Relaxed structures: Mn7Fe9

In Mn7Fe9, one Mn atom in 14 (site 3 of 3) was replaced by Zn, Mo or Re. All runs used one cell of 32 atoms, in which the atoms and the lattice relaxed.

Mn7Fe9 (Pm-3m), spin-polarized, relaxed in r2SCAN (doubtful):
{"group": "Pm-3m", "cell": {"a": 5.723}, "sites": [["Fe", "1a", 0, 0, 0], ["Fe", "8g", 0.2486, 0.2486, 0.2486], ["Mn", "1b", 0.5, 0.5, 0.5], ["Mn", "3c", 0, 0.5, 0.5], ["Mn", "3d", 0, 0, 0.5]]}

Zn substituting for Mn (site 3 of 3) in Mn7Fe9 (Pm-3m), 1 in 14, spin-polarized, relaxed in PBEsol:
{"group": "Fm-3m", "cell": {"a": 11.11}, "sites": [["Fe", "8c", 0.25, 0.25, 0.25], ["Fe", "32f", 0.1247, 0.1247, 0.1247], ["Fe", "32f", 0.1277, 0.1277, 0.3723], ["Mn", "4a", 0, 0, 0], ["Mn", "24d", 0, 0.25, 0.25], ["Mn", "24e", 0, 0, 0.25], ["Zn", "4b", 0, 0, 0.5]]}

Zn substituting for Mn (site 3 of 3) in Mn7Fe9 (Pm-3m), 1 in 14, spin-polarized, relaxed in r2SCAN (doubtful):
{"group": "Fm-3m", "cell": {"a": 11.495}, "sites": [["Fe", "8c", 0.25, 0.25, 0.25], ["Fe", "32f", 0.1226, 0.1226, 0.1226], ["Fe", "32f", 0.1241, 0.1241, 0.3759], ["Mn", "4a", 0, 0, 0], ["Mn", "24d", 0, 0.25, 0.25], ["Mn", "24e", 0, 0, 0.2505], ["Zn", "4b", 0, 0, 0.5]]}

Mo substituting for Mn (site 3 of 3) in Mn7Fe9 (Pm-3m), 1 in 14, spin-polarized, relaxed in PBEsol:
{"group": "Fm-3m", "cell": {"a": 11.158}, "sites": [["Fe", "8c", 0.25, 0.25, 0.25], ["Fe", "32f", 0.1249, 0.1249, 0.1249], ["Fe", "32f", 0.1272, 0.1272, 0.3728], ["Mn", "4a", 0, 0, 0], ["Mn", "24d", 0, 0.25, 0.25], ["Mn", "24e", 0, 0, 0.2479], ["Mo", "4b", 0, 0, 0.5]]}

Re substituting for Mn (site 3 of 3) in Mn7Fe9 (Pm-3m), 1 in 14, spin-polarized, relaxed in PBEsol:
{"group": "Fm-3m", "cell": {"a": 11.153}, "sites": [["Fe", "8c", 0.25, 0.25, 0.25], ["Fe", "32f", 0.1249, 0.1249, 0.1249], ["Fe", "32f", 0.127, 0.127, 0.373], ["Mn", "4a", 0, 0, 0], ["Mn", "24d", 0, 0.25, 0.25], ["Mn", "24e", 0, 0, 0.2488], ["Re", "4b", 0, 0, 0.5]]}

Re substituting for Mn (site 3 of 3) in Mn7Fe9 (Pm-3m), 1 in 14, spin-polarized, relaxed in r2SCAN (doubtful):
{"group": "Fm-3m", "cell": {"a": 11.508}, "sites": [["Fe", "8c", 0.25, 0.25, 0.25], ["Fe", "32f", 0.1199, 0.1199, 0.1199], ["Fe", "32f", 0.1259, 0.1259, 0.3741], ["Mn", "4a", 0, 0, 0], ["Mn", "24d", 0, 0.25, 0.25], ["Mn", "24e", 0, 0, 0.2588], ["Re", "4b", 0, 0, 0.5]]}
